Computed properties of NiRhCu3 (Imm2)

This crystal was derived from Co2Cu3 (Immm; itself made from Cu by substitution) by replacing 50% of the Co by Ni in an ordered pattern, then replacing Co by Rh.

Method
The geometry is from r2SCAN (our DFT code, 500 eV cutoff) under symmetry constraints. Single-point runs followed with the hybrid HSE06 (our DFT code). Values from the machine-learned potential SevenNet-l3i5 follow a separate relaxation.

Computing times, on virtual CPUs of a shared AMD EPYC server
Method | k-points | One run
r2SCAN (our DFT code) | 16×16×16 | 5.9 min on 1 CPU
r2SCAN (VASP) | 16×16×16 | not given
r2SCAN+rVV10 (our DFT code) | 16×16×16 | 2.6 min on 1 CPU
HSE06 (our DFT code) | 13×13×13 | 98 s on 16 CPUs
SevenNet-l3i5 | n/a | under 1 s on 1 CPU
One run is the wall time to compute the 5-atom cell from scratch, at fixed geometry with those k-points, plus any analysis of its bands, orbitals and charges, which differs between methods.

The properties listed below are for a state with no moment on Ni. HSE06 tends to make a metal's bands too wide and its moments too large, so a GGA is often nearer to measurement. The density of states is a broadened average over interpolated bands, and can be 20% or more from the value at the Fermi level itself.

Structure
data_NiRhCu3
_symmetry_space_group_name_H-M 'Imm2'
_symmetry_Int_Tables_number 44
_cell_length_a 2.572
_cell_length_b 3.57
_cell_length_c 12.82
_cell_angle_alpha 90
_cell_angle_beta 90
_cell_angle_gamma 90
loop_
_atom_site_label
_atom_site_fract_x
_atom_site_fract_y
_atom_site_fract_z
Rh1 0 0 0.7972
Ni1 0 0 0.1976
Cu1 0 0 0.5984
Cu2 0 0 0.0029
Cu3 0 0 0.4039

Stability
At 0 K, SevenNet-l3i5 finds no imaginary vibration in a supercell of 80 atoms. In r2SCAN it is unstable against its elements.

Properties
Formation energy (eV/atom): r2SCAN gives 0.050, SevenNet-l3i5 gives 0.038
Volume per atom (Å³): r2SCAN gives 11.77, SevenNet-l3i5 gives 12.27
Bulk modulus (GPa): SevenNet-l3i5 gives 163
Density of states at E_F (states/eV per atom): r2SCAN gives 0.94, HSE06 gives 0.54

It has no band gap in r2SCAN, and the states at the Fermi level are mainly Rh d and Ni d. It has none in HSE06 either.